Relaxed structures: Na2PtC2

In Na2PtC2, every Na atom was replaced by Li, K or Rb. Each began in the structure of Na2PtC2, and the atoms and the lattice relaxed within its symmetry.

Na2PtC2 (P-3m1), relaxed in PBE (VASP):
{"group": "P-3m1", "cell": {"a": 4.564, "c": 5.209}, "sites": [["C", "2c", 0, 0, 0.3777], ["Na", "2d", "1/3", "2/3", 0.7307], ["Pt", "1a", 0, 0, 0]]}

Li2PtC2 (P-3m1), relaxed in PBE (VASP):
{"group": "P-3m1", "cell": {"a": 3.886, "c": 5.208}, "sites": [["C", "2c", 0, 0, 0.3782], ["Li", "2d", "1/3", "2/3", 0.7203], ["Pt", "1a", 0, 0, 0]]}

Li2PtC2 (P-3m1), relaxed in r2SCAN (VASP):
{"group": "P-3m1", "cell": {"a": 3.847, "c": 5.19}, "sites": [["C", "2c", 0, 0, 0.3785], ["Li", "2d", "1/3", "2/3", 0.7223], ["Pt", "1a", 0, 0, 0]]}

K2PtC2 (P-3m1), relaxed in PBE (VASP):
{"group": "P-3m1", "cell": {"a": 5.216, "c": 5.221}, "sites": [["C", "2c", 0, 0, 0.3777], ["K", "2d", "1/3", "2/3", 0.7259], ["Pt", "1a", 0, 0, 0]]}

Rb2PtC2 (P-3m1), relaxed in r2SCAN (VASP):
{"group": "P-3m1", "cell": {"a": 5.391, "c": 5.222}, "sites": [["C", "2c", 0, 0, 0.3788], ["Pt", "1a", 0, 0, 0], ["Rb", "2d", "1/3", "2/3", 0.72]]}
